Crystal record: La2CdSnO6 (P4/mmm)

La2CdSnO6 was modelled from La2ZnSiO6 (P4/mmm; itself made from LaAlO3 by substitution) by replacing Si by Sn, then replacing Zn by Cd.

Method
We optimised the atoms and lattice with plane-wave PBEsol in VASP, keeping the symmetry. For comparison we relaxed it with the machine-learned potential MACE-MPA-0.

Computing times, on virtual CPUs of a shared server
Method | k-points | One run
PBEsol (VASP) | 8×8×4 | 2.9 min on 2 CPUs
MACE-MPA-0 | n/a | under 1 s on 1 CPU
One run is the wall time to compute the 10-atom cell from scratch, at fixed geometry with those k-points, plus any analysis of its bands, orbitals and charges, which differs between methods.

A machine-learned potential finds that this structure, once disturbed, distorts and gains at least 305 meV per atom.

Structure
The crystal is tetragonal (P4/mmm). Its primitive cell in extended XYZ format, in Å:
10
Lattice="4.1243 0 0 0 4.1243 0 0 0 8.3196" pbc="T T T"
O 2.062 0 0
O 0 2.062 0
O 0 0 1.969
O 2.062 0 4.16
O 0 2.062 4.16
O 0 0 6.35
Sn 0 0 0
Cd 0 0 4.16
La 2.062 2.062 2.3
La 2.062 2.062 6.019

Cd has 6 O at 2.06 to 2.19 Å; Sn has 6 O at 1.97 to 2.06 Å.

Properties
Formation energy (eV/atom): PBEsol gives −2.171, MACE-MPA-0 gives −2.237
Volume per atom (Å³): PBEsol gives 14.15, MACE-MPA-0 gives 14.49

It has no band gap in PBEsol.

Stability
At 0 K, MACE-MPA-0 finds it unstable, with imaginary vibration at the zone centre (down to 199i cm⁻¹).